Crystal record: IrCo2Ga3 (P4/mmm)

The starting structure is that of CoGa (Pm-3m), with 1/3 of the Co replaced by Ir in one ordered arrangement.

Method
Structure relaxed by PBEsol in a DFT program. Relaxed separately: the machine-learned potential PET-OMat-S.

Computing times, on virtual CPUs of a shared Intel Xeon (Granite Rapids) server
Method | k-points | One run
PBEsol | 13×13×5 | 62 s on 4 CPUs
PET-OMat-S | n/a | under 1 s on 1 CPU
One run is the wall time to compute the 6-atom cell from scratch, at fixed geometry with those k-points, plus any analysis of its bands, orbitals and charges, which differs between methods.

The density of states is a broadened average over interpolated bands, and can be 20% or more from the value at the Fermi level itself. The spins were started parallel, and another order may lie lower.

Structure
The crystal is tetragonal, P4/mmm (No. 123), with a = 2.924 Å, c = 8.601 Å. Its sites are Co 2g (0, 0, 0.340); Ga 2h (1/2, 1/2, 0.183), 1d (1/2, 1/2, 1/2); Ir 1a (0, 0, 0).

Properties
Property | Method and value
Formation energy (eV/atom) | PBEsol gives −0.350, PET-OMat-S gives −0.304
Spin moment per atom (μB) | PBEsol gives 0.10
Volume per atom (Å³) | PBEsol gives 12.26, PET-OMat-S gives 12.78
Bulk modulus (GPa) | PET-OMat-S gives 182
Density of states at E_F (states/eV per atom) | PBEsol gives 0.42
Highest phonon at Γ (cm⁻¹) | PBEsol gives 271, PET-OMat-S gives 257

It has no band gap in PBEsol, and the states at the Fermi level are mainly Co d.

Stability
At 0 K, PBEsol finds no imaginary vibration at the zone centre.